CuAuSn6 (R-3)

CuAuSn6 was modelled from NiAuSn6 (R-3) by replacing Ni by Cu.

How was it computed?
Structure relaxed by r2SCAN in our DFT code. Relaxed separately: PBEsol (our DFT code) and the machine-learned potential SevenNet-0.

Computing times, on virtual CPUs of a shared AMD EPYC server
Method | k-points | One run
r2SCAN (our DFT code) | 7×7×7 | 87 s on 1 CPU
r2SCAN (VASP) | 7×7×7 | not given
PBEsol (our DFT code) | 7×7×7 | 67 s on 1 CPU
rSCAN (VASP) | 7×7×7 | not given
r2SCAN-L (VASP) | 7×7×7 | not given
HISS (our DFT code) | 6×6×6 | 71 s on 8 CPUs
HSE06 (our DFT code) | 6×6×6 | 66 s on 8 CPUs
SevenNet-0 | n/a | under 1 s on 1 CPU
One run is the wall time to compute the 8-atom cell from scratch, at fixed geometry with those k-points, plus any analysis of its bands, orbitals and charges, which differs between methods.

The density of states is a broadened average over interpolated bands, and can be 20% or more from the value at the Fermi level itself.

What does the calculation predict?
Formation energy (eV/atom): r2SCAN gives 0.087, PBEsol gives −0.042, SevenNet-0 gives −0.060
Volume per atom (Å³): r2SCAN gives 24.45, PBEsol gives 23.87, SevenNet-0 gives 25.04
Bulk modulus (GPa): PBEsol gives 66, SevenNet-0 gives 57
Density of states at E_F (states/eV per atom): r2SCAN gives 0.43, PBEsol gives 0.45
Highest phonon at Γ (cm⁻¹): PBEsol gives 194, SevenNet-0 gives 167

It has no band gap in r2SCAN. It has none in HISS or HSE06 either.

What is known of its stability?
At 0 K, PBEsol finds no imaginary vibration at the zone centre. In r2SCAN it is unstable against its elements.

Where are the atoms?
The crystal is trigonal (R-3). Its primitive cell in JSON:
{"lattice_angstrom": [[3.2878, 1.8982, 5.2235], [-3.2878, 1.8982, 5.2235], [0.0, -3.7964, 5.2235]], "species": ["Cu", "Sn", "Sn", "Sn", "Sn", "Sn", "Sn", "Au"], "fractional": [[0.0, 0.0, 0.0], [0.9811, 0.2368, 0.5394], [0.0189, 0.7632, 0.4606], [0.2368, 0.5394, 0.9811], [0.7632, 0.4606, 0.0189], [0.5394, 0.9811, 0.2368], [0.4606, 0.0189, 0.7632], [0.5, 0.5, 0.5]]}